Relaxed structures: Sn4S5

In Sn4S5, a fraction x of the S atoms was replaced by Se. Every composition used one cell of 9 atoms with 5 of these sites, and the atoms and the lattice relaxed.

Sn4S5 (I4/m), relaxed in r2SCAN (VASP):
{"group": "I4/m", "cell": {"a": 8.884, "c": 5.587}, "sites": [["S", "2a", 0, 0, 0], ["S", "8h", 0.0997, 0.3116, 0.5], ["Sn", "8h", 0.0934, 0.2925, 0]]}

Sn4S5 (I4/m), relaxed in PBEsol (GPAW):
{"group": "I4/m", "cell": {"a": 8.781, "c": 5.542}, "sites": [["S", "2a", 0, 0, 0], ["S", "8h", 0.0995, 0.3096, 0.5], ["Sn", "8h", 0.095, 0.2929, 0]]}

Sn4SeS4 (I4/m), relaxed in PBEsol (GPAW):
{"group": "I4/m", "cell": {"a": 8.905, "c": 5.547}, "sites": [["S", "8h", 0.1013, 0.314, 0.5], ["Se", "2a", 0, 0, 0], ["Sn", "8h", 0.098, 0.299, 0]]}

Sn4Se3S2 (Cm), relaxed in PBEsol (GPAW):
{"group": "Cm", "cell": {"a": 12.718, "b": 5.681, "c": 8.998, "beta": 134.96}, "sites": [["S", "2a", 0.0989, 0.5, 0.7836], ["S", "2a", 0.3131, 0.5, 0.4153], ["Se", "2a", 0, 0, 0.0014], ["Se", "2a", 0.1963, 0, 0.5983], ["Se", "2a", 0.4004, 0, 0.1995], ["Sn", "2a", 0.0878, 0, 0.7931], ["Sn", "2a", 0.2048, 0.5, 0.6129], ["Sn", "2a", 0.301, 0, 0.3966], ["Sn", "2a", 0.3977, 0.5, 0.1992]]}

Sn4Se4S (Cm), relaxed in PBEsol (GPAW):
{"group": "Cm", "cell": {"a": 12.781, "b": 5.741, "c": 8.989, "beta": 134.64}, "sites": [["S", "2a", 0.1851, 0, 0.5847], ["Se", "2a", 0.0007, 0, 0.9999], ["Se", "2a", 0.1, 0.5, 0.8016], ["Se", "2a", 0.3026, 0.5, 0.4011], ["Se", "2a", 0.4024, 0, 0.2052], ["Sn", "2a", 0.0963, 0, 0.7927], ["Sn", "2a", 0.2053, 0.5, 0.6139], ["Sn", "2a", 0.2949, 0, 0.3922], ["Sn", "2a", 0.4125, 0.5, 0.2087]]}
